Relaxed structures: WVS3Se

In WVS3Se, every W atom was replaced by Mo, Sn or Re. Each began in the structure of WVS3Se, and the atoms and the lattice relaxed within its symmetry.

WVS3Se (P3m1), spin-polarized, relaxed in LDA (GPAW) (doubtful):
{"group": "P3m1", "cell": {"a": 3.149, "c": 11.846}, "sites": [["S", "1b", "1/3", "2/3", 0.6132], ["S", "1c", "2/3", "1/3", 0.1301], ["S", "1c", "2/3", "1/3", 0.3744], ["Se", "1b", "1/3", "2/3", 0.8876], ["V", "1b", "1/3", "2/3", 0.2522], ["W", "1c", "2/3", "1/3", 0.7425]]}

WVS3Se (P3m1), spin-polarized, relaxed in r2SCAN+rVV10 (our DFT code):
{"group": "P3m1", "cell": {"a": 3.209, "c": 12.418}, "sites": [["S", "1b", "1/3", "2/3", 0.6188], ["S", "1c", "2/3", "1/3", 0.1346], ["S", "1c", "2/3", "1/3", 0.3714], ["Se", "1b", "1/3", "2/3", 0.8798], ["V", "1b", "1/3", "2/3", 0.2532], ["W", "1c", "2/3", "1/3", 0.7422]]}

WVS3Se (P3m1), spin-polarized, relaxed in SCAN+rVV10 (VASP):
{"group": "P3m1", "cell": {"a": 3.199, "c": 12.434}, "sites": [["S", "1b", "1/3", "2/3", 0.6184], ["S", "1c", "2/3", "1/3", 0.1356], ["S", "1c", "2/3", "1/3", 0.3719], ["Se", "1b", "1/3", "2/3", 0.8786], ["V", "1b", "1/3", "2/3", 0.2541], ["W", "1c", "2/3", "1/3", 0.7414]]}

MoVS3Se (P3m1), spin-polarized, relaxed in r2SCAN+D3(BJ) (our DFT code):
{"group": "P3m1", "cell": {"a": 3.205, "c": 12.309}, "sites": [["Mo", "1c", "2/3", "1/3", 0.7418], ["S", "1b", "1/3", "2/3", 0.618], ["S", "1c", "2/3", "1/3", 0.134], ["S", "1c", "2/3", "1/3", 0.3725], ["Se", "1b", "1/3", "2/3", 0.8801], ["V", "1b", "1/3", "2/3", 0.2535]]}

MoVS3Se (P3m1), spin-polarized, relaxed in rVV10 (our DFT code):
{"group": "P3m1", "cell": {"a": 3.253, "c": 12.353}, "sites": [["Mo", "1c", "2/3", "1/3", 0.7415], ["S", "1b", "1/3", "2/3", 0.6166], ["S", "1c", "2/3", "1/3", 0.1331], ["S", "1c", "2/3", "1/3", 0.3732], ["Se", "1b", "1/3", "2/3", 0.8822], ["V", "1b", "1/3", "2/3", 0.2535]]}

MoVS3Se (P3m1), spin-polarized, relaxed in LDA (GPAW) (doubtful):
{"group": "P3m1", "cell": {"a": 3.147, "c": 11.777}, "sites": [["Mo", "1c", "2/3", "1/3", 0.7423], ["S", "1b", "1/3", "2/3", 0.6133], ["S", "1c", "2/3", "1/3", 0.1295], ["S", "1c", "2/3", "1/3", 0.3752], ["Se", "1b", "1/3", "2/3", 0.8874], ["V", "1b", "1/3", "2/3", 0.2523]]}

MoVS3Se (P3m1), spin-polarized, relaxed in SCAN+rVV10 (VASP):
{"group": "P3m1", "cell": {"a": 3.202, "c": 12.447}, "sites": [["Mo", "1c", "2/3", "1/3", 0.7409], ["S", "1b", "1/3", "2/3", 0.6184], ["S", "1c", "2/3", "1/3", 0.1362], ["S", "1c", "2/3", "1/3", 0.3722], ["Se", "1b", "1/3", "2/3", 0.8778], ["V", "1b", "1/3", "2/3", 0.2544]]}

MoVS3Se (P3m1), spin-polarized, relaxed in HSE06+D3(BJ) (our DFT code):
{"group": "P3m1", "cell": {"a": 3.144, "c": 11.91}, "sites": [["Mo", "1c", "2/3", "1/3", 0.7426], ["S", "1b", "1/3", "2/3", 0.6144], ["S", "1c", "2/3", "1/3", 0.1297], ["S", "1c", "2/3", "1/3", 0.3754], ["Se", "1b", "1/3", "2/3", 0.8853], ["V", "1b", "1/3", "2/3", 0.2526]]}

SnVS3Se (P3m1), spin-polarized, relaxed in r2SCAN+D3(BJ) (our DFT code):
{"group": "P3m1", "cell": {"a": 3.457, "c": 11.933}, "sites": [["S", "1b", "1/3", "2/3", 0.6085], ["S", "1c", "2/3", "1/3", 0.1346], ["S", "1c", "2/3", "1/3", 0.37], ["Se", "1b", "1/3", "2/3", 0.8922], ["Sn", "1c", "2/3", "1/3", 0.7423], ["V", "1b", "1/3", "2/3", 0.2524]]}

SnVS3Se (P3m1), spin-polarized, relaxed in rVV10 (our DFT code):
{"group": "P3m1", "cell": {"a": 3.489, "c": 11.934}, "sites": [["S", "1b", "1/3", "2/3", 0.6033], ["S", "1c", "2/3", "1/3", 0.134], ["S", "1c", "2/3", "1/3", 0.371], ["Se", "1b", "1/3", "2/3", 0.8988], ["Sn", "1c", "2/3", "1/3", 0.7402], ["V", "1b", "1/3", "2/3", 0.2526]]}

SnVS3Se (P3m1), spin-polarized, relaxed in LDA (GPAW):
{"group": "P3m1", "cell": {"a": 3.376, "c": 11.229}, "sites": [["S", "1b", "1/3", "2/3", 0.5967], ["S", "1c", "2/3", "1/3", 0.1309], ["S", "1c", "2/3", "1/3", 0.3726], ["Se", "1b", "1/3", "2/3", 0.9073], ["Sn", "1c", "2/3", "1/3", 0.7407], ["V", "1b", "1/3", "2/3", 0.2518]]}

SnVS3Se (P3m1), spin-polarized, relaxed in SCAN+rVV10 (VASP):
{"group": "P3m1", "cell": {"a": 3.46, "c": 11.966}, "sites": [["S", "1b", "1/3", "2/3", 0.6087], ["S", "1c", "2/3", "1/3", 0.1352], ["S", "1c", "2/3", "1/3", 0.3696], ["Se", "1b", "1/3", "2/3", 0.8922], ["Sn", "1c", "2/3", "1/3", 0.7421], ["V", "1b", "1/3", "2/3", 0.2523]]}

SnVS3Se (P3m1), spin-polarized, relaxed in HSE06+D3(BJ) (our DFT code):
{"group": "P3m1", "cell": {"a": 3.417, "c": 11.524}, "sites": [["S", "1b", "1/3", "2/3", 0.6049], ["S", "1c", "2/3", "1/3", 0.1312], ["S", "1c", "2/3", "1/3", 0.3725], ["Se", "1b", "1/3", "2/3", 0.897], ["Sn", "1c", "2/3", "1/3", 0.7424], ["V", "1b", "1/3", "2/3", 0.2521]]}

ReVS3Se (P3m1), relaxed in LDA (GPAW):
{"group": "P3m1", "cell": {"a": 3.111, "c": 11.577}, "sites": [["Re", "1c", "2/3", "1/3", 0.7422], ["S", "1b", "1/3", "2/3", 0.6114], ["S", "1c", "2/3", "1/3", 0.1249], ["S", "1c", "2/3", "1/3", 0.3757], ["Se", "1b", "1/3", "2/3", 0.896], ["V", "1b", "1/3", "2/3", 0.2499]]}

ReVS3Se (P3m1), relaxed in r2SCAN+rVV10 (our DFT code):
{"group": "P3m1", "cell": {"a": 3.202, "c": 11.885}, "sites": [["Re", "1c", "2/3", "1/3", 0.7432], ["S", "1b", "1/3", "2/3", 0.6186], ["S", "1c", "2/3", "1/3", 0.1283], ["S", "1c", "2/3", "1/3", 0.3721], ["Se", "1b", "1/3", "2/3", 0.8878], ["V", "1b", "1/3", "2/3", 0.2501]]}

ReVS3Se (P3m1), relaxed in SCAN+rVV10 (VASP):
{"group": "P3m1", "cell": {"a": 3.195, "c": 11.91}, "sites": [["Re", "1c", "2/3", "1/3", 0.7455], ["S", "1b", "1/3", "2/3", 0.6216], ["S", "1c", "2/3", "1/3", 0.1268], ["S", "1c", "2/3", "1/3", 0.3695], ["Se", "1b", "1/3", "2/3", 0.8891], ["V", "1b", "1/3", "2/3", 0.2474]]}
